Computed properties of Pb3HfZr2Se9 (P3m1)

Pb3HfZr2Se9 was modelled from Pb3HfZr2O9 (P3m1; itself made from Pb3Zr2TiO9 by substitution) by replacing O by Se.

How was it computed?
We optimised the atoms and lattice with plane-wave r2SCAN in VASP, keeping the symmetry. For comparison we relaxed it with PBEsol (VASP) and the machine-learned potential MACE-MPA-0.

Computing times, on virtual CPUs of a shared Intel Xeon server
Method | k-points | One run
r2SCAN (VASP) | 4×4×3 | not given
r2SCAN (GPAW) | 4×4×3 | 69 min on 8 CPUs
PBEsol (VASP) | 4×4×3 | not given
r2SCAN+rVV10 (VASP) | 4×4×3 | not given
MACE-MPA-0 | n/a | under 1 s on 1 CPU
One run is the wall time to compute the 15-atom cell from scratch, at fixed geometry with those k-points, plus any analysis of its bands, orbitals and charges, which differs between methods.

A machine-learned potential finds that this structure, once disturbed, distorts and gains at least 45 meV per atom. Spin-orbit coupling is left out of the properties listed below, though the crystal holds Pb.

What does the calculation predict?
Band gap (eV): r2SCAN gives 0.41, PBEsol gives 0.00
Formation energy (eV/atom): r2SCAN gives −1.036, PBEsol gives −0.821, MACE-MPA-0 gives −0.863
Volume per atom (Å³): r2SCAN gives 29.87, PBEsol gives 29.04, MACE-MPA-0 gives 30.28
Harmonic-mean electron mass (m_e): r2SCAN gives 0.830

In r2SCAN the gap is indirect; the valence edge is mainly Se p; the conduction edge is mainly Zr d.

What is known of its stability?
At 0 K, MACE-MPA-0 finds it unstable, with imaginary vibration at the zone centre (down to 47i cm⁻¹).

Where are the atoms?
The crystal is trigonal (P3m1). Its primitive cell in extended XYZ format, in Å:
15
Lattice="-7.4072 0 0 3.7036 -6.4148 0 0 0 9.4304" pbc="T T T"
Se -3.704 -0.039 4.507
Se -3.704 -4.326 7.669
Se 0 -2.201 1.391
Se -1.886 -3.188 4.507
Se -5.598 -1.044 7.669
Se 1.798 -5.314 1.391
Se -5.522 -3.188 4.507
Se -1.809 -1.044 7.669
Se -1.798 -5.314 1.391
Zr -3.704 -2.138 6.254
Zr 0 0 9.426
Hf 0 -4.277 3.116
Pb 0 -4.277 8.819
Pb -3.704 -2.138 2.532
Pb 0 0 5.684